Relaxed structures: Ca2Ga3Al

In Ca2Ga3Al, every Ga atom was replaced by Sn or Tl. Each began in the structure of Ca2Ga3Al, and the atoms and the lattice relaxed within its symmetry.

Ca2Ga3Al (Cm), relaxed in BEEF-vdW (VASP):
{"group": "Cm", "cell": {"a": 10.716, "b": 4.568, "c": 7.411, "beta": 133.03}, "sites": [["Al", "2a", 0.2912, 0, 0.6008], ["Ca", "2a", 0.4088, 0.5, 0.4056], ["Ca", "2a", 0.4994, 0.5, 0.999], ["Ga", "2a", 0.113, 0.5, 0.8042], ["Ga", "2a", 0.117, 0.5, 0.4215], ["Ga", "2a", 0.2927, 0, 0.9784]]}

Ca2Ga3Al (Cm), relaxed in r2SCAN+SOC (our DFT code):
{"group": "Cm", "cell": {"a": 10.554, "b": 4.525, "c": 7.382, "beta": 133.6}, "sites": [["Al", "2a", 0.2916, 0, 0.6042], ["Ca", "2a", 0.4092, 0.5, 0.406], ["Ca", "2a", 0.4981, 0.5, 0.9981], ["Ga", "2a", 0.1146, 0.5, 0.8012], ["Ga", "2a", 0.1154, 0.5, 0.4212], ["Ga", "2a", 0.2932, 0, 0.9787]]}

Ca2Ga3Al (Cm), relaxed in HSE12 (our DFT code):
{"group": "Cm", "cell": {"a": 10.628, "b": 4.525, "c": 7.42, "beta": 133.53}, "sites": [["Al", "2a", 0.2921, 0, 0.6048], ["Ca", "2a", 0.4087, 0.5, 0.4056], ["Ca", "2a", 0.4988, 0.5, 0.9988], ["Ga", "2a", 0.1144, 0.5, 0.8005], ["Ga", "2a", 0.1144, 0.5, 0.4204], ["Ga", "2a", 0.2937, 0, 0.9794]]}

Ca2Ga3Al (Cm), relaxed in LDA (SIESTA):
{"group": "Cm", "cell": {"a": 10.331, "b": 4.429, "c": 7.166, "beta": 133.1}, "sites": [["Al", "2a", 0.2915, 0, 0.6014], ["Ca", "2a", 0.4093, 0.5, 0.4058], ["Ca", "2a", 0.4979, 0.5, 0.9983], ["Ga", "2a", 0.1153, 0.5, 0.8037], ["Ga", "2a", 0.1154, 0.5, 0.4178], ["Ga", "2a", 0.2928, 0, 0.9824]]}

Ca2Sn3Al (Cm), relaxed in PBEsol (our DFT code) (doubtful: two programs disagree under PBEsol):
{"group": "Cm", "cell": {"a": 11.779, "b": 4.551, "c": 7.33, "beta": 127.32}, "sites": [["Al", "2a", 0.2967, 0, 0.6051], ["Ca", "2a", 0.0213, 0, 0.0192], ["Ca", "2a", 0.3875, 0.5, 0.3813], ["Sn", "2a", 0.0886, 0.5, 0.7876], ["Sn", "2a", 0.1247, 0.5, 0.4165], ["Sn", "2a", 0.3033, 0, 0.9997]]}

Ca2Sn3Al (Cm), relaxed in BEEF-vdW (VASP):
{"group": "Cm", "cell": {"a": 12.115, "b": 4.641, "c": 7.461, "beta": 126.98}, "sites": [["Al", "2a", 0.2975, 0, 0.605], ["Ca", "2a", 0.021, 0, 0.0184], ["Ca", "2a", 0.3868, 0.5, 0.3816], ["Sn", "2a", 0.086, 0.5, 0.7859], ["Sn", "2a", 0.1258, 0.5, 0.4193], ["Sn", "2a", 0.305, 0, 0.9991]]}

Ca2Sn3Al (Cm), relaxed in r2SCAN+SOC (our DFT code):
{"group": "Cm", "cell": {"a": 11.878, "b": 4.555, "c": 7.439, "beta": 126.86}, "sites": [["Al", "2a", 0.2975, 0, 0.6109], ["Ca", "2a", 0.0238, 0, 0.0214], ["Ca", "2a", 0.386, 0.5, 0.3783], ["Sn", "2a", 0.0852, 0.5, 0.7802], ["Sn", "2a", 0.1263, 0.5, 0.4186], ["Sn", "2a", 0.3033, 0, 0.0001]]}

Ca2Sn3Al (Cm), relaxed in HSE06 (our DFT code):
{"group": "Cm", "cell": {"a": 11.894, "b": 4.573, "c": 7.473, "beta": 127.34}, "sites": [["Al", "2a", 0.2975, 0, 0.6104], ["Ca", "2a", 0.0236, 0, 0.0212], ["Ca", "2a", 0.3858, 0.5, 0.3787], ["Sn", "2a", 0.0872, 0.5, 0.7818], ["Sn", "2a", 0.1265, 0.5, 0.4198], ["Sn", "2a", 0.3015, 0, 0.9974]]}

Ca2Sn3Al (Cm), relaxed in HSE12 (our DFT code):
{"group": "Cm", "cell": {"a": 11.876, "b": 4.554, "c": 7.477, "beta": 127.12}, "sites": [["Al", "2a", 0.2979, 0, 0.6122], ["Ca", "2a", 0.0234, 0, 0.021], ["Ca", "2a", 0.3858, 0.5, 0.3785], ["Sn", "2a", 0.087, 0.5, 0.7799], ["Sn", "2a", 0.1273, 0.5, 0.4202], ["Sn", "2a", 0.3008, 0, 0.9977]]}

Ca2Sn3Al (Cm), relaxed in LDA (SIESTA):
{"group": "Cm", "cell": {"a": 11.657, "b": 4.493, "c": 7.22, "beta": 126.85}, "sites": [["Al", "2a", 0.2971, 0, 0.6051], ["Ca", "2a", 0.0214, 0, 0.0197], ["Ca", "2a", 0.3878, 0.5, 0.3818], ["Sn", "2a", 0.0872, 0.5, 0.7864], ["Sn", "2a", 0.1246, 0.5, 0.4135], ["Sn", "2a", 0.304, 0, 0.0029]]}

Ca2Tl3Al (Cm), relaxed in PBEsol (our DFT code):
{"group": "Cm", "cell": {"a": 11.458, "b": 4.829, "c": 7.582, "beta": 131.0}, "sites": [["Al", "2a", 0.2121, 0.5, 0.9944], ["Ca", "2a", 0.0021, 0, 0], ["Ca", "2a", 0.0882, 0, 0.5849], ["Tl", "2a", 0.206, 0.5, 0.3741], ["Tl", "2a", 0.3721, 0, 0.1788], ["Tl", "2a", 0.3974, 0, 0.633]]}

Ca2Tl3Al (Cm), relaxed in BEEF-vdW (VASP):
{"group": "Cm", "cell": {"a": 11.818, "b": 4.937, "c": 7.818, "beta": 129.61}, "sites": [["Al", "2a", 0.2089, 0.5, 0.9683], ["Ca", "2a", 0.0019, 0, 0.0015], ["Ca", "2a", 0.0896, 0, 0.5904], ["Tl", "2a", 0.2095, 0.5, 0.3633], ["Tl", "2a", 0.3717, 0, 0.1883], ["Tl", "2a", 0.3963, 0, 0.6535]]}

Ca2Tl3Al (Cm), relaxed in r2SCAN+SOC (our DFT code):
{"group": "Cm", "cell": {"a": 11.581, "b": 4.79, "c": 7.704, "beta": 131.4}, "sites": [["Al", "2a", 0.2111, 0.5, 0.0032], ["Ca", "2a", 0.0912, 0, 0.5864], ["Ca", "2a", 0.4974, 0.5, 0.9958], ["Tl", "2a", 0.2056, 0.5, 0.3731], ["Tl", "2a", 0.3719, 0, 0.1773], ["Tl", "2a", 0.4007, 0, 0.6294]]}

Ca2Tl3Al (Cm), relaxed in HSE06 (our DFT code):
{"group": "Cm", "cell": {"a": 11.615, "b": 4.87, "c": 7.75, "beta": 131.27}, "sites": [["Al", "2a", 0.2112, 0.5, 0.9965], ["Ca", "2a", 0.0905, 0, 0.5876], ["Ca", "2a", 0.4995, 0.5, 0.9969], ["Tl", "2a", 0.2062, 0.5, 0.3729], ["Tl", "2a", 0.3723, 0, 0.1817], ["Tl", "2a", 0.3982, 0, 0.6295]]}

Ca2Tl3Al (Cm), relaxed in HSE12 (our DFT code):
{"group": "Cm", "cell": {"a": 11.6, "b": 4.865, "c": 7.762, "beta": 131.5}, "sites": [["Al", "2a", 0.2111, 0.5, 0.999], ["Ca", "2a", 0.0903, 0, 0.5875], ["Ca", "2a", 0.4996, 0.5, 0.9967], ["Tl", "2a", 0.2059, 0.5, 0.3732], ["Tl", "2a", 0.3726, 0, 0.1817], ["Tl", "2a", 0.3983, 0, 0.627]]}

Ca2Tl3Al (Cm), relaxed in LDA (SIESTA):
{"group": "Cm", "cell": {"a": 11.296, "b": 4.786, "c": 7.438, "beta": 130.9}, "sites": [["Al", "2a", 0.2129, 0.5, 0.9963], ["Ca", "2a", 0.004, 0, 0.002], ["Ca", "2a", 0.0864, 0, 0.5826], ["Tl", "2a", 0.2052, 0.5, 0.3772], ["Tl", "2a", 0.3717, 0, 0.1749], ["Tl", "2a", 0.3977, 0, 0.6322]]}

Ca2Sn3Al (Cm), held on the lattice of Ca2Ga3Al, relaxed in r2SCAN (our DFT code):
{"group": "Cm", "cell": {"a": 10.558, "b": 4.522, "c": 7.383, "beta": 133.58}, "sites": [["Al", "2a", 0.2875, 0, 0.6383], ["Ca", "2a", 0.0063, 0, 0.0145], ["Ca", "2a", 0.4112, 0.5, 0.3799], ["Sn", "2a", 0.0821, 0.5, 0.7654], ["Sn", "2a", 0.1505, 0.5, 0.4054], ["Sn", "2a", 0.2845, 0, 0.0058]]}

Ca2Sn3Al (Cm), held on the lattice of Ca2Ga3Al, relaxed in PBEsol (our DFT code):
{"group": "Cm", "cell": {"a": 10.485, "b": 4.488, "c": 7.286, "beta": 133.25}, "sites": [["Al", "2a", 0.2876, 0, 0.6387], ["Ca", "2a", 0.0032, 0, 0.011], ["Ca", "2a", 0.4129, 0.5, 0.3822], ["Sn", "2a", 0.0831, 0.5, 0.7638], ["Sn", "2a", 0.1499, 0.5, 0.4017], ["Sn", "2a", 0.2853, 0, 0.012]]}

Ca2Sn3Al (Cm), held on the lattice of Ca2Ga3Al, relaxed in BEEF-vdW (VASP):
{"group": "Cm", "cell": {"a": 10.713, "b": 4.572, "c": 7.411, "beta": 133.04}, "sites": [["Al", "2a", 0.2867, 0, 0.6416], ["Ca", "2a", 0.0043, 0, 0.0115], ["Ca", "2a", 0.4136, 0.5, 0.3807], ["Sn", "2a", 0.0798, 0.5, 0.7609], ["Sn", "2a", 0.1521, 0.5, 0.4025], ["Sn", "2a", 0.2856, 0, 0.0121]]}

Ca2Sn3Al (Cm), held on the lattice of Ca2Ga3Al, relaxed in r2SCAN+SOC (our DFT code):
{"group": "Cm", "cell": {"a": 10.554, "b": 4.526, "c": 7.382, "beta": 133.6}, "sites": [["Al", "2a", 0.2875, 0, 0.6381], ["Ca", "2a", 0.0061, 0, 0.0144], ["Ca", "2a", 0.4114, 0.5, 0.3801], ["Sn", "2a", 0.0823, 0.5, 0.7658], ["Sn", "2a", 0.1505, 0.5, 0.4054], ["Sn", "2a", 0.2844, 0, 0.0058]]}

Ca2Sn3Al (Cm), held on the lattice of Ca2Ga3Al, relaxed in HSE06 (our DFT code):
{"group": "Cm", "cell": {"a": 10.644, "b": 4.524, "c": 7.422, "beta": 133.41}, "sites": [["Al", "2a", 0.2887, 0, 0.6413], ["Ca", "2a", 0.0088, 0, 0.0168], ["Ca", "2a", 0.4087, 0.5, 0.3771], ["Sn", "2a", 0.0815, 0.5, 0.7623], ["Sn", "2a", 0.1502, 0.5, 0.4075], ["Sn", "2a", 0.2843, 0, 0.0044]]}

Ca2Sn3Al (Cm), held on the lattice of Ca2Ga3Al, relaxed in HSE12 (our DFT code):
{"group": "Cm", "cell": {"a": 10.627, "b": 4.526, "c": 7.419, "beta": 133.53}, "sites": [["Al", "2a", 0.2889, 0, 0.6419], ["Ca", "2a", 0.0085, 0, 0.0169], ["Ca", "2a", 0.4089, 0.5, 0.377], ["Sn", "2a", 0.0816, 0.5, 0.7621], ["Sn", "2a", 0.1505, 0.5, 0.4075], ["Sn", "2a", 0.2837, 0, 0.0041]]}

Ca2Sn3Al (Cm), held on the lattice of Ca2Ga3Al, relaxed in LDA (SIESTA):
{"group": "Cm", "cell": {"a": 10.331, "b": 4.429, "c": 7.166, "beta": 133.09}, "sites": [["Al", "2a", 0.287, 0, 0.6374], ["Ca", "2a", 0.0015, 0, 0.0093], ["Ca", "2a", 0.4144, 0.5, 0.3838], ["Sn", "2a", 0.0829, 0.5, 0.7644], ["Sn", "2a", 0.1504, 0.5, 0.3999], ["Sn", "2a", 0.2859, 0, 0.0147]]}
